Relaxed structures: TaMo4

In TaMo4, a fraction x of the Ta atoms was replaced by Nb. Every composition used one cell of 10 atoms with 2 of these sites, and the atoms and the lattice relaxed.

TaMo4 (started in I4/mmm), relaxed in vdW-DF3-opt1 (Quantum ESPRESSO):
{"group": "Fmmm", "cell": {"a": 4.47, "b": 4.472, "c": 15.851}, "sites": [["Mo", "8i", 0, 0, 0.1995], ["Mo", "8i", 0, 0, 0.3967], ["Ta", "4a", 0, 0, 0]]}

TaMo4 (started in I4/mmm), relaxed in HSE12s (our DFT code):
{"group": "Fmmm", "cell": {"a": 4.462, "b": 4.464, "c": 15.886}, "sites": [["Mo", "8i", 0, 0, 0.1994], ["Mo", "8i", 0, 0, 0.3955], ["Ta", "4a", 0, 0, 0]]}

TaMo4 (started in I4/mmm), relaxed in HSE06 (our DFT code):
{"group": "Fmmm", "cell": {"a": 4.469, "b": 4.47, "c": 15.902}, "sites": [["Mo", "8i", 0, 0, 0.1994], ["Mo", "8i", 0, 0, 0.3957], ["Ta", "4a", 0, 0, 0]]}

TaNbMo8 (Cmmm), relaxed in vdW-DF3-opt1 (Quantum ESPRESSO):
{"group": "Cmmm", "cell": {"a": 4.471, "b": 15.843, "c": 4.47}, "sites": [["Mo", "4i", 0, 0.1997, 0], ["Mo", "4i", 0, 0.3969, 0], ["Mo", "4j", 0, 0.1032, 0.5], ["Mo", "4j", 0, 0.3006, 0.5], ["Nb", "2a", 0, 0, 0], ["Ta", "2c", 0, 0.5, 0.5]]}

TaNbMo8 (Cmmm), relaxed in r2SCAN+SOC (our DFT code):
{"group": "Cmmm", "cell": {"a": 4.491, "b": 15.94, "c": 4.492}, "sites": [["Mo", "4i", 0, 0.1996, 0], ["Mo", "4i", 0, 0.3965, 0], ["Mo", "4j", 0, 0.1035, 0.5], ["Mo", "4j", 0, 0.3007, 0.5], ["Nb", "2a", 0, 0, 0], ["Ta", "2c", 0, 0.5, 0.5]]}

TaNbMo8 (Cmmm), relaxed in HSE12s (our DFT code):
{"group": "Cmmm", "cell": {"a": 4.463, "b": 15.876, "c": 4.461}, "sites": [["Mo", "4i", 0, 0.1996, 0], ["Mo", "4i", 0, 0.3958, 0], ["Mo", "4j", 0, 0.1043, 0.5], ["Mo", "4j", 0, 0.3008, 0.5], ["Nb", "2a", 0, 0, 0], ["Ta", "2c", 0, 0.5, 0.5]]}

TaNbMo8 (Cmmm), relaxed in HSE06 (our DFT code):
{"group": "Cmmm", "cell": {"a": 4.47, "b": 15.893, "c": 4.469}, "sites": [["Mo", "4i", 0, 0.1996, 0], ["Mo", "4i", 0, 0.396, 0], ["Mo", "4j", 0, 0.1041, 0.5], ["Mo", "4j", 0, 0.3008, 0.5], ["Nb", "2a", 0, 0, 0], ["Ta", "2c", 0, 0.5, 0.5]]}

TaNbMo8 (Cmmm), relaxed in rev-vdW-DF2 (CP2K):
{"group": "Cmmm", "cell": {"a": 4.489, "b": 15.91, "c": 4.488}, "sites": [["Mo", "4i", 0, 0.1997, 0], ["Mo", "4i", 0, 0.3968, 0], ["Mo", "4j", 0, 0.1032, 0.5], ["Mo", "4j", 0, 0.3006, 0.5], ["Nb", "2a", 0, 0, 0], ["Ta", "2c", 0, 0.5, 0.5]]}

NbMo4 (Fmmm), relaxed in r2SCAN (our DFT code):
{"group": "Fmmm", "cell": {"a": 4.491, "b": 4.493, "c": 15.933}, "sites": [["Mo", "8i", 0, 0, 0.1996], ["Mo", "8i", 0, 0, 0.3966], ["Nb", "4a", 0, 0, 0]]}

NbMo4 (started in Fmmm), relaxed in PBEsol (our DFT code) (doubtful: it relaxed to a cell whose proportions differ from the given one's by over 8%):
{"group": "I4/mmm", "cell": {"a": 3.154, "c": 15.804}, "sites": [["Mo", "4e", 0, 0, 0.1997], ["Mo", "4e", 0, 0, 0.397], ["Nb", "2a", 0, 0, 0]]}

NbMo4 (Fmmm), relaxed in r2SCAN+SOC (our DFT code):
{"group": "Fmmm", "cell": {"a": 4.492, "b": 4.493, "c": 15.934}, "sites": [["Mo", "8i", 0, 0, 0.1996], ["Mo", "8i", 0, 0, 0.3966], ["Nb", "4a", 0, 0, 0]]}

NbMo4 (started in Fmmm), relaxed in HSE12s (our DFT code):
{"group": "I4/mmm", "cell": {"a": 3.155, "c": 15.861}, "sites": [["Mo", "4e", 0, 0, 0.1994], ["Mo", "4e", 0, 0, 0.3961], ["Nb", "2a", 0, 0, 0]]}
